Computed properties of Y3Sc3GaN7 (R3m)

Y3Sc3GaN7 was built from Y3Sc3InN7 (R3m; itself made from ScN by substitution) by replacing In by Ga.

We optimised the atoms and lattice with plane-wave PBE in VASP, keeping the symmetry. We then ran SCAN (VASP) on the result. For comparison we relaxed it with the machine-learned potential PET-OMat-S.

Computing times, on virtual CPUs of a shared server
Method | k-points | One run
PBE (VASP) | 9×9×9 | 3.7 min on 6 CPUs
SCAN (VASP) | 9×9×9 | 16 min on 6 CPUs
PET-OMat-S | n/a | under 1 s on 1 CPU
One run is the wall time to compute the 14-atom cell from scratch, at fixed geometry with those k-points, plus any analysis of its bands, orbitals and charges, which differs between methods.

data_Y3Sc3GaN7
_symmetry_space_group_name_H-M 'R3m'
_symmetry_Int_Tables_number 160
_cell_length_a 3.31
_cell_length_b 3.31
_cell_length_c 55.903
_cell_angle_alpha 90
_cell_angle_beta 90
_cell_angle_gamma 120
loop_
_atom_site_label
_atom_site_fract_x
_atom_site_fract_y
_atom_site_fract_z
N1 0 0 0.6413
N2 0 0 0.9285
N3 0 0 0.2111
N4 0 0 0.5024
N5 0 0 0.785
N6 0 0 0.0723
N7 0 0 0.3595
Sc1 0 0 0.2849
Sc2 0 0 0.4285
Sc3 0 0 0.716
Y1 0 0 0.0004
Y2 0 0 0.5693
Y3 0 0 0.1442
Ga1 0 0 0.8567

Y has 6 N at 2.36 to 2.40 Å; Sc has 6 N at 2.30 to 2.31 Å; Ga has 6 N at 2.24 Å.

Property | Method and value
Band gap (eV) | PBE gives 0.29, SCAN gives 0.68
Formation energy (eV/atom) | PBE gives −1.500, PET-OMat-S gives −1.555
Volume per atom (Å³) | PBE gives 12.63, PET-OMat-S gives 12.63
Bulk modulus (GPa) | PET-OMat-S gives 172
Harmonic-mean electron mass (m_e) | SCAN gives 0.320
Harmonic-mean hole mass (m_e) | SCAN gives 0.53

Local-orbital LDA in the program SIESTA disagrees on the formation energy, giving −2.118 eV/atom.

At 0 K, PET-OMat-S finds no imaginary vibration in a supercell of 56 atoms.